Relaxed structures: Cd2Zn2SSe3

In Cd2Zn2SSe3, every Zn atom was replaced by Be, Mg, Hg or Pb. Each began in the structure of Cd2Zn2SSe3, and the atoms and the lattice relaxed within its symmetry.

Cd2Zn2SSe3 (P3m1), relaxed in PBEsol (VASP):
{"group": "P3m1", "cell": {"a": 4.086, "c": 13.501}, "sites": [["Cd", "1a", 0, 0, 0.2595], ["Cd", "1c", "2/3", "1/3", 0.9857], ["S", "1a", 0, 0, 0.9209], ["Se", "1a", 0, 0, 0.4538], ["Se", "1c", "2/3", "1/3", 0.18], ["Se", "1c", "2/3", "1/3", 0.692], ["Zn", "1a", 0, 0, 0.7491], ["Zn", "1c", "2/3", "1/3", 0.5107]]}

Cd2Zn2SSe3 (P3m1), relaxed in WC (GPAW):
{"group": "P3m1", "cell": {"a": 4.079, "c": 13.479}, "sites": [["Cd", "1a", 0, 0, 0.2593], ["Cd", "1c", "2/3", "1/3", 0.9858], ["S", "1a", 0, 0, 0.9212], ["Se", "1a", 0, 0, 0.4535], ["Se", "1c", "2/3", "1/3", 0.18], ["Se", "1c", "2/3", "1/3", 0.692], ["Zn", "1a", 0, 0, 0.7493], ["Zn", "1c", "2/3", "1/3", 0.5105]]}

Cd2Zn2SSe3 (P3m1), relaxed in vdW-DF-C09 (SIESTA):
{"group": "P3m1", "cell": {"a": 4.122, "c": 13.623}, "sites": [["Cd", "1a", 0, 0, 0.2588], ["Cd", "1c", "2/3", "1/3", 0.9856], ["S", "1a", 0, 0, 0.9222], ["Se", "1a", 0, 0, 0.4527], ["Se", "1c", "2/3", "1/3", 0.1797], ["Se", "1c", "2/3", "1/3", 0.6924], ["Zn", "1a", 0, 0, 0.7499], ["Zn", "1c", "2/3", "1/3", 0.5106]]}

Cd2Be2SSe3 (P3m1), relaxed in PBEsol (VASP):
{"group": "P3m1", "cell": {"a": 3.881, "c": 13.168}, "sites": [["Be", "1a", 0, 0, 0.7424], ["Be", "1c", "2/3", "1/3", 0.5209], ["Cd", "1a", 0, 0, 0.2726], ["Cd", "1c", "2/3", "1/3", 0.9806], ["S", "1a", 0, 0, 0.8993], ["Se", "1a", 0, 0, 0.4696], ["Se", "1c", "2/3", "1/3", 0.1767], ["Se", "1c", "2/3", "1/3", 0.6895]]}

Cd2Be2SSe3 (P3m1), relaxed in WC (GPAW):
{"group": "P3m1", "cell": {"a": 3.88, "c": 13.153}, "sites": [["Be", "1a", 0, 0, 0.7428], ["Be", "1c", "2/3", "1/3", 0.5205], ["Cd", "1a", 0, 0, 0.2721], ["Cd", "1c", "2/3", "1/3", 0.9809], ["S", "1a", 0, 0, 0.9002], ["Se", "1a", 0, 0, 0.4689], ["Se", "1c", "2/3", "1/3", 0.1767], ["Se", "1c", "2/3", "1/3", 0.6896]]}

Cd2Mg2SSe3 (P3m1), relaxed in PBEsol (VASP):
{"group": "P3m1", "cell": {"a": 4.219, "c": 13.642}, "sites": [["Cd", "1a", 0, 0, 0.2519], ["Cd", "1c", "2/3", "1/3", 0.9886], ["Mg", "1a", 0, 0, 0.7534], ["Mg", "1c", "2/3", "1/3", 0.5045], ["S", "1a", 0, 0, 0.9327], ["Se", "1a", 0, 0, 0.4452], ["Se", "1c", "2/3", "1/3", 0.1824], ["Se", "1c", "2/3", "1/3", 0.693]]}

Cd2Mg2SSe3 (P3m1), relaxed in WC (GPAW):
{"group": "P3m1", "cell": {"a": 4.215, "c": 13.627}, "sites": [["Cd", "1a", 0, 0, 0.2515], ["Cd", "1c", "2/3", "1/3", 0.9889], ["Mg", "1a", 0, 0, 0.7538], ["Mg", "1c", "2/3", "1/3", 0.5042], ["S", "1a", 0, 0, 0.9334], ["Se", "1a", 0, 0, 0.4445], ["Se", "1c", "2/3", "1/3", 0.1824], ["Se", "1c", "2/3", "1/3", 0.693]]}

Cd2Hg2SSe3 (P3m1), relaxed in PBEsol (VASP):
{"group": "P3m1", "cell": {"a": 4.281, "c": 13.993}, "sites": [["Cd", "1a", 0, 0, 0.2461], ["Cd", "1c", "2/3", "1/3", 0.9929], ["Hg", "1a", 0, 0, 0.7593], ["Hg", "1c", "2/3", "1/3", 0.5019], ["S", "1a", 0, 0, 0.9419], ["Se", "1a", 0, 0, 0.4353], ["Se", "1c", "2/3", "1/3", 0.1824], ["Se", "1c", "2/3", "1/3", 0.6918]]}

Cd2Hg2SSe3 (P3m1), relaxed in WC (GPAW):
{"group": "P3m1", "cell": {"a": 4.279, "c": 13.989}, "sites": [["Cd", "1a", 0, 0, 0.2455], ["Cd", "1c", "2/3", "1/3", 0.9933], ["Hg", "1a", 0, 0, 0.76], ["Hg", "1c", "2/3", "1/3", 0.5016], ["S", "1a", 0, 0, 0.943], ["Se", "1a", 0, 0, 0.4342], ["Se", "1c", "2/3", "1/3", 0.1824], ["Se", "1c", "2/3", "1/3", 0.6917]]}

Cd2Pb2SSe3 (P3m1), unstable to distortion according to a learned potential, relaxed in PBEsol (VASP):
{"group": "P3m1", "cell": {"a": 4.275, "c": 15.91}, "sites": [["Cd", "1a", 0, 0, 0.2331], ["Cd", "1c", "2/3", "1/3", 0.0115], ["Pb", "1a", 0, 0, 0.778], ["Pb", "1c", "2/3", "1/3", 0.4922], ["S", "1a", 0, 0, 0.9682], ["Se", "1a", 0, 0, 0.4025], ["Se", "1c", "2/3", "1/3", 0.1808], ["Se", "1c", "2/3", "1/3", 0.6854]]}

Cd2Pb2SSe3 (P3m1), unstable to distortion according to a learned potential, relaxed in WC (GPAW):
{"group": "P3m1", "cell": {"a": 4.262, "c": 15.908}, "sites": [["Cd", "1a", 0, 0, 0.2329], ["Cd", "1c", "2/3", "1/3", 0.0118], ["Pb", "1a", 0, 0, 0.7784], ["Pb", "1c", "2/3", "1/3", 0.4921], ["S", "1a", 0, 0, 0.9687], ["Se", "1a", 0, 0, 0.4019], ["Se", "1c", "2/3", "1/3", 0.1807], ["Se", "1c", "2/3", "1/3", 0.6853]]}

Cd2Pb2SSe3 (P3m1), unstable to distortion according to a learned potential, relaxed in vdW-DF-C09 (SIESTA):
{"group": "P3m1", "cell": {"a": 4.298, "c": 16.073}, "sites": [["Cd", "1a", 0, 0, 0.2328], ["Cd", "1c", "2/3", "1/3", 0.0117], ["Pb", "1a", 0, 0, 0.7795], ["Pb", "1c", "2/3", "1/3", 0.493], ["S", "1a", 0, 0, 0.9678], ["Se", "1a", 0, 0, 0.4018], ["Se", "1c", "2/3", "1/3", 0.1799], ["Se", "1c", "2/3", "1/3", 0.6852]]}
